Relaxed structures: La2Hf3O9

One point defect at a time was put into La2Hf3O9: O vacancy (site 2 of 2); Hf vacancy. The perfect cell has 28 atoms. Its lattice was held, and the atoms relaxed.

La2Hf3O9 (I23), relaxed in HSE06:
{"group": "I23", "cell": {"a": 9.432}, "sites": [["Hf", "12e", 0, 0.336, 0.5], ["La", "8c", 0.1992, 0.1992, 0.1992], ["O", "12d", 0, 0, 0.3594], ["O", "24f", 0.0337, 0.3125, 0.7162]]}

La2Hf3O9 (I23), relaxed in PBEsol:
{"group": "I23", "cell": {"a": 9.34}, "sites": [["Hf", "12e", 0, 0.3342, 0.5], ["La", "8c", 0.1956, 0.1956, 0.1956], ["O", "12d", 0, 0, 0.3579], ["O", "24f", 0.0374, 0.3092, 0.717]]}

La2Hf3O9 (I23), relaxed in r2SCAN+rVV10:
{"group": "I23", "cell": {"a": 9.347}, "sites": [["Hf", "12e", 0, 0.3337, 0.5], ["La", "8c", 0.1921, 0.1921, 0.1921], ["O", "12d", 0, 0, 0.3573], ["O", "24f", 0.0388, 0.3106, 0.7166]]}

A neutral O vacancy (site 2 of 2) in La2Hf3O9 (I23), 28-atom cell, relaxed in HSE06:
27
Lattice="-4.716 4.716 4.716 4.716 -4.716 4.716 4.716 4.716 -4.716" pbc="T T T"
O 2.029 5.035 -1.779
La 1.846 7.567 -1.842
O 2.975 2.667 -0.358
O 3.391 -0.008 0.033
Hf 4.716 1.543 0
Hf 3.162 4.697 -0.029
O 0 6.097 0
O 6.457 2.667 0.358
Hf 0.008 4.747 1.561
O 2.018 4.364 1.733
La 1.882 1.84 1.914
O 5.006 -1.742 2.08
O 4.381 1.782 2.056
O -0.29 2.974 2.636
O 0.335 6.498 2.66
La 2.834 6.556 2.802
O 2.698 -0.352 2.983
Hf 4.708 0.031 3.155
O 0.018 0.017 3.385
O 1.76 2.031 4.421
Hf 1.554 -0.019 4.745
Hf 0 3.163 4.716
O 1.325 4.708 4.683
O -1.76 2.031 5.011
O -0.018 0.017 6.047
O 2.687 0.319 6.495
La 2.87 2.851 6.558

A neutral O vacancy (site 2 of 2) in La2Hf3O9 (I23), 28-atom cell, relaxed in PBEsol:
27
Lattice="-4.6699 4.6699 4.6699 4.6699 -4.6699 4.6699 4.6699 4.6699 -4.6699" pbc="T T T"
O 2.015 5.028 -1.792
La 1.786 7.531 -1.772
O 2.919 2.627 -0.401
Hf 4.67 1.541 0
Hf 3.117 4.644 -0.044
O 0 6.072 0
O 3.341 -0.008 0.061
O 6.42 2.627 0.401
O 4.645 4.692 1.34
Hf 0.011 4.715 1.568
O 1.997 4.271 1.72
La 1.83 1.77 1.875
O 4.298 1.793 2.048
O 4.989 -1.745 2.073
O -0.319 2.925 2.597
O 0.372 6.463 2.622
La 2.84 6.44 2.795
O 2.673 -0.399 2.95
Hf 4.659 0.045 3.102
O 0.025 0.022 3.33
O 1.77 2.013 4.345
O 1.329 4.662 4.609
Hf 1.553 -0.026 4.714
Hf 0 3.114 4.67
O -1.77 2.013 4.995
La 2.884 2.861 6.442
O 2.655 0.358 6.462

A neutral O vacancy (site 2 of 2) in La2Hf3O9 (I23), 28-atom cell, relaxed in r2SCAN:
27
Lattice="-4.7052 4.7052 4.7052 4.7052 -4.7052 4.7052 4.7052 4.7052 -4.7052" pbc="T T T"
O 2.025 5.048 -1.779
La 1.806 7.591 -1.792
O 2.967 2.659 -0.386
O 3.374 -0.009 0.039
Hf 4.705 1.545 0
Hf 3.149 4.682 -0.038
O 0 6.1 0
O 6.444 2.659 0.386
O 4.683 4.725 1.34
Hf 0.009 4.746 1.568
O 2.007 4.321 1.716
La 1.844 1.79 1.885
O 5.015 -1.737 2.076
O 4.344 1.78 2.052
O -0.31 2.968 2.629
O 0.361 6.486 2.653
La 2.861 6.495 2.82
O 2.698 -0.384 2.99
Hf 4.697 0.041 3.137
O 0.022 0.02 3.365
O 1.76 2.023 4.39
Hf 1.556 -0.023 4.743
Hf 0 3.145 4.705
O 1.331 4.696 4.666
O -1.76 2.023 5.02
O 2.681 0.343 6.484
La 2.899 2.886 6.497

A neutral O vacancy (site 2 of 2) in La2Hf3O9 (I23), 28-atom cell, relaxed in r2SCAN+rVV10:
27
Lattice="-4.6734 4.6734 4.6734 4.6734 -4.6734 4.6734 4.6734 4.6734 -4.6734" pbc="T T T"
O 2.014 5.044 -1.78
La 1.758 7.578 -1.738
O 2.934 2.636 -0.412
O 3.339 -0.01 0.046
Hf 4.673 1.546 0
Hf 3.116 4.648 -0.043
O 0 6.079 0
O 6.413 2.636 0.412
O 4.648 4.694 1.344
Hf 0.009 4.719 1.57
O 1.993 4.261 1.707
La 1.798 1.732 1.841
O 4.286 1.781 2.041
O 5.007 -1.735 2.067
O -0.333 2.939 2.606
O 0.388 6.454 2.632
La 2.875 6.406 2.832
O 2.68 -0.413 2.967
Hf 4.664 0.046 3.103
O 0.025 0.02 3.329
O 1.76 2.01 4.335
O 1.334 4.663 4.627
Hf 1.557 -0.025 4.717
Hf 0 3.109 4.673
O -1.76 2.01 5.012
La 2.916 2.905 6.412
O 2.659 0.371 6.453

A neutral Hf vacancy in La2Hf3O9 (I23), 28-atom cell, spin-polarized, relaxed in HSE06:
27
Lattice="-4.716 4.716 4.716 4.716 -4.716 4.716 4.716 4.716 -4.716" pbc="T T T"
O 1.981 5.081 -1.76
O 3.149 2.732 -0.484
O 2.95 0.146 -0.089
Hf 3.183 4.764 -0.064
Hf 4.716 1.57 0
O 0 3.102 0
O 0 6.069 0
O 6.482 0.146 0.089
O 2.519 6.658 0.427
O 6.283 2.732 0.484
Hf 0.081 4.733 1.628
O 2.04 4.205 1.654
O 4.21 1.573 1.956
La 1.685 1.784 1.964
O 5.088 -1.736 2.246
O -0.372 2.98 2.47
O 0.506 6.289 2.76
La -2.585 2.945 3.025
O 2.676 -0.511 3.062
Hf 4.635 0.017 3.088
O 0.066 0.255 3.38
O 2.197 1.942 4.289
Hf 1.533 0.048 4.78
O -0.066 0.255 6.052
La 2.585 2.945 6.407
O 2.735 0.365 6.476
La -1.685 1.784 7.468

A neutral Hf vacancy in La2Hf3O9 (I23), 28-atom cell, spin-polarized, relaxed in PBEsol:
27
Lattice="-4.6699 4.6699 4.6699 4.6699 -4.6699 4.6699 4.6699 4.6699 -4.6699" pbc="T T T"
O 1.998 5.048 -1.757
O 3.047 2.658 -0.42
O 2.973 0.122 -0.088
Hf 4.67 1.427 0
O 0 3.159 0
Hf 3.135 4.696 -0.025
O 0 5.989 0
O 6.367 0.122 0.088
O 6.293 2.658 0.42
O 2.62 6.635 0.45
Hf 0.056 4.709 1.579
O 2.034 4.207 1.717
La 1.705 1.773 1.826
O 4.214 1.651 1.966
O 5.063 -1.778 2.269
O -0.393 2.892 2.401
O 0.456 6.321 2.703
O 2.636 -0.463 2.953
La -2.609 2.942 3.012
Hf 4.614 0.039 3.091
O 0.036 0.183 3.328
O 2.05 1.965 4.22
Hf 1.535 0.026 4.695
O -0.036 0.183 6.011
La 2.609 2.942 6.328
O 2.672 0.378 6.427
La -1.705 1.773 7.514

A neutral Hf vacancy in La2Hf3O9 (I23), 28-atom cell, spin-polarized, relaxed in r2SCAN:
27
Lattice="-4.7052 4.7052 4.7052 4.7052 -4.7052 4.7052 4.7052 4.7052 -4.7052" pbc="T T T"
O 2.007 5.071 -1.76
O 3.086 2.696 -0.405
O 2.98 0.127 -0.082
Hf 4.705 1.532 0
O 0 3.128 0
Hf 3.168 4.747 -0.031
O 0 6.011 0
O 6.43 0.127 0.082
O 6.324 2.696 0.405
O 2.606 6.685 0.443
Hf 0.055 4.736 1.601
O 2.032 4.242 1.7
La 1.697 1.796 1.869
O 4.267 1.627 1.974
O 5.102 -1.772 2.281
O -0.396 2.933 2.425
O 0.438 6.332 2.731
O 2.673 -0.464 3.005
La -2.637 2.939 3.001
Hf 4.651 0.031 3.104
O 0.042 0.192 3.367
O 2.099 1.979 4.262
Hf 1.537 0.042 4.736
O -0.042 0.192 6.044
La 2.637 2.939 6.409
O 2.698 0.366 6.465
La -1.697 1.796 7.541

A neutral Hf vacancy in La2Hf3O9 (I23), 28-atom cell, spin-polarized, relaxed in r2SCAN+rVV10:
27
Lattice="-4.6734 4.6734 4.6734 4.6734 -4.6734 4.6734 4.6734 4.6734 -4.6734" pbc="T T T"
O 2.002 5.051 -1.76
O 3.034 2.666 -0.393
O 2.953 0.123 -0.062
Hf 4.673 1.519 0
O 0 3.115 0
Hf 3.14 4.718 -0.025
O 0 5.987 0
O 6.394 0.123 0.062
O 6.312 2.666 0.393
O 2.582 6.65 0.45
Hf 0.046 4.695 1.598
O 2.02 4.216 1.714
La 1.678 1.768 1.832
O 4.257 1.648 1.973
O 5.09 -1.775 2.253
O -0.416 2.898 2.42
O 0.417 6.322 2.701
O 2.653 -0.458 2.959
La -2.682 2.931 2.987
Hf 4.627 0.022 3.076
O 0.035 0.16 3.331
O 2.091 1.977 4.224
Hf 1.534 0.045 4.698
O -0.035 0.16 6.016
O 2.671 0.378 6.434
La 2.682 2.931 6.36
La -1.678 1.768 7.515
